Crystal record: CsRbPdH4 (P-4n2)

CsRbPdH4 was modelled from Cs2PdH4 (P42/mnm) by replacing 50% of the Cs by Rb in an ordered pattern.

How was it computed?
r2SCAN: meta-GGA DFT (our DFT code), gave the structure
HSE06: hybrid DFT (our DFT code), at the r2SCAN geometry
PBEsol: plane-wave DFT (our DFT code), relaxed for itself

Computing times, on virtual CPUs of a shared AMD EPYC server
Method | k-points | One run
r2SCAN (our DFT code) | 5×5×3 | 48 s on 1 CPU
PBEsol (our DFT code) | 5×5×3 | 33 s on 1 CPU
TPSS (Quantum ESPRESSO) | 5×5×3 | not given
HSE06 (our DFT code) | 3×3×2 | 46 s on 1 CPU
DD-r2SCANH+SOC (our DFT code) | 3×3×2 | 2.9 min on 4 CPUs
One run is the wall time to compute the 14-atom cell from scratch, at fixed geometry with those k-points, plus any analysis of its bands, orbitals and charges, which differs between methods. One run of DD-r2SCANH+SOC (our DFT code) leaves out the run for its permittivity.

What does the calculation predict?
Band gap (eV): r2SCAN gives 3.26, HSE06 gives 4.26, PBEsol gives 3.04
Formation energy (eV/atom): r2SCAN gives −0.344, PBEsol gives −0.310
Volume per atom (Å³): r2SCAN gives 22.93, PBEsol gives 22.03
Mean static permittivity: r2SCAN gives 5.9, PBEsol gives 6.4
Bulk modulus (GPa): PBEsol gives 13

In r2SCAN the gap is direct; the valence edge is mainly Pd d. The hybrid DD-r2SCANH+SOC in our DFT code disagrees on the band gap, giving 5.95 eV.

What is known of its stability?
At 0 K, r2SCAN finds no imaginary vibration at the zone centre. Its r2SCAN energy of mixing from Cs2PdH4 and Rb2PdH4 in the P42/mnm structure is +7 meV/atom.

Where are the atoms?
The crystal is tetragonal (P-4n2). Its primitive cell in POSCAR format:
CsRbPdH4
1.0
0 4.2817 -4.2817
0 4.2817 4.2817
8.7556 0 0
H Pd Rb Cs
8 2 2 2
Direct
0 0 0.1881
0 0 0.8119
0.5 0.5 0.6881
0.5 0.5 0.3119
0.1925 0.1925 0
0.8075 0.8075 0
0.3075 0.6925 0.5
0.6925 0.3075 0.5
0 0 0
0.5 0.5 0.5
0 0.5 0.25
0.5 0 0.75
0 0.5 0.75
0.5 0 0.25